Computed properties of Sc2ZrN2 (R-3m)

The starting structure is a calculated one from the Alexandria database (agm005962303).

The geometry is from r2SCAN (our DFT code, 500 eV cutoff) under symmetry constraints. Single-point runs followed with the hybrid HSE06 (our DFT code). Values from PBEsol (our DFT code) and the machine-learned potential PET-OMat-S follow a separate relaxation.

Computing times, on virtual CPUs of a shared AMD EPYC server
Method | k-points | One run
r2SCAN (our DFT code) | 13×13×13 | 52 s on 1 CPU
r2SCAN (VASP) | 13×13×13 | not given
PBEsol (our DFT code) | 13×13×13 | 35 s on 1 CPU
r2SCAN+SOC (our DFT code) | 13×13×13 | 2 min on 1 CPU
HSE06 (our DFT code) | 12×12×12 | 35 s on 12 CPUs
HSEsol (our DFT code) | 12×12×12 | 37 s on 12 CPUs
PET-OMat-S | n/a | under 1 s on 1 CPU
One run is the wall time to compute the 5-atom cell from scratch, at fixed geometry with those k-points, plus any analysis of its bands, orbitals and charges, which differs between methods.

HSE06 tends to make a metal's bands too wide and its moments too large, so a GGA is often nearer to measurement. The density of states is a broadened average over interpolated bands, and can be 20% or more from the value at the Fermi level itself.

{"space_group": "R-3m (No. 166, hexagonal axes)", "abc_angstrom": [3.236, 3.236, 23.927], "angles": [90, 90, 120], "sites": [["N", "6c", 0, 0, 0.3897], ["Sc", "6c", 0, 0, 0.2281], ["Zr", "3a", 0, 0, 0]]}

Property | Method and value
Formation energy (eV/atom) | r2SCAN gives −1.691, PBEsol gives −1.659, PET-OMat-S gives −1.560
Volume per atom (Å³) | r2SCAN gives 14.46, PBEsol gives 14.12, PET-OMat-S gives 14.56
Bulk modulus (GPa) | PBEsol gives 139, PET-OMat-S gives 126
Density of states at E_F (states/eV per atom) | r2SCAN gives 0.49, HSE06 gives 0.40, PBEsol gives 0.45
Shear modulus (GPa) | PBEsol gives 48, PET-OMat-S gives 48
Highest phonon at Γ (cm⁻¹) | PBEsol gives 525, PET-OMat-S gives 495

It has no band gap in r2SCAN, and the states at the Fermi level are mainly Sc d. It has none in HSE06 or HSEsol either.

At 0 K, PBEsol finds no imaginary vibration at the zone centre.